Relaxed structures: YCuO2

Superlattices of YCuO2 and InCuO2 were built with (0001) interfaces. Each has n planes of Y and then n of In, and n was varied. Each stands free: its atoms and lattice relaxed, so the two kinds of layer share one in-plane lattice. The two pure crystals are given unstrained, in the same structure.

YCuO2 (R-3m), relaxed in r2SCAN (VASP):
{"group": "R-3m", "cell": {"a": 3.531, "c": 17.059}, "sites": [["Cu", "3b", 0, 0, 0.5], ["O", "6c", 0, 0, 0.3935], ["Y", "3a", 0, 0, 0]]}

YCuO2 (R-3m), relaxed in SG4 (VASP):
{"group": "R-3m", "cell": {"a": 3.51, "c": 16.952}, "sites": [["Cu", "3b", 0, 0, 0.5], ["O", "6c", 0, 0, 0.3932], ["Y", "3a", 0, 0, 0]]}

YInCu2O4 (R-3m), 1 + 1 superlattice, relaxed in PBEsol (Quantum ESPRESSO):
{"group": "R-3m", "cell": {"a": 3.414, "c": 34.104}, "sites": [["Cu", "6c", 0, 0, 0.2507], ["In", "3a", 0, 0, 0], ["O", "6c", 0, 0, 0.1978], ["O", "6c", 0, 0, 0.304], ["Y", "3b", 0, 0, 0.5]]}

YInCu2O4 (R-3m), 1 + 1 superlattice, relaxed in SG4 (VASP):
{"group": "R-3m", "cell": {"a": 3.419, "c": 34.212}, "sites": [["Cu", "6c", 0, 0, 0.2506], ["In", "3a", 0, 0, 0], ["O", "6c", 0, 0, 0.1977], ["O", "6c", 0, 0, 0.3039], ["Y", "3b", 0, 0, 0.5]]}

YInCu2O4 (R-3m), 2 + 2 superlattice, relaxed in r2SCAN (VASP):
{"group": "R-3m", "cell": {"a": 3.43, "c": 68.744}, "sites": [["Cu", "3a", 0, 0, 0], ["Cu", "3b", 0, 0, 0.5], ["Cu", "6c", 0, 0, 0.2491], ["In", "6c", 0, 0, 0.1255], ["O", "6c", 0, 0, 0.0265], ["O", "6c", 0, 0, 0.2225], ["O", "6c", 0, 0, 0.2756], ["O", "6c", 0, 0, 0.4734], ["Y", "6c", 0, 0, 0.3755]]}

YInCu2O4 (R-3m), 2 + 2 superlattice, relaxed in PBEsol (Quantum ESPRESSO):
{"group": "R-3m", "cell": {"a": 3.414, "c": 68.203}, "sites": [["Cu", "3a", 0, 0, 0], ["Cu", "3b", 0, 0, 0.5], ["Cu", "6c", 0, 0, 0.2492], ["In", "6c", 0, 0, 0.1254], ["O", "6c", 0, 0, 0.0265], ["O", "6c", 0, 0, 0.2226], ["O", "6c", 0, 0, 0.2757], ["O", "6c", 0, 0, 0.4734], ["Y", "6c", 0, 0, 0.3754]]}

YInCu2O4 (R-3m), 2 + 2 superlattice, relaxed in SG4 (VASP):
{"group": "R-3m", "cell": {"a": 3.419, "c": 68.418}, "sites": [["Cu", "3a", 0, 0, 0], ["Cu", "3b", 0, 0, 0.5], ["Cu", "6c", 0, 0, 0.2494], ["In", "6c", 0, 0, 0.1253], ["O", "6c", 0, 0, 0.0265], ["O", "6c", 0, 0, 0.2227], ["O", "6c", 0, 0, 0.2758], ["O", "6c", 0, 0, 0.4734], ["Y", "6c", 0, 0, 0.3753]]}

InCuO2 (R-3m), relaxed in r2SCAN (VASP):
{"group": "R-3m", "cell": {"a": 3.311, "c": 17.383}, "sites": [["Cu", "3b", 0, 0, 0.5], ["In", "3a", 0, 0, 0], ["O", "6c", 0, 0, 0.3944]]}

InCuO2 (R-3m), relaxed in SG4 (VASP):
{"group": "R-3m", "cell": {"a": 3.308, "c": 17.337}, "sites": [["Cu", "3b", 0, 0, 0.5], ["In", "3a", 0, 0, 0], ["O", "6c", 0, 0, 0.3945]]}
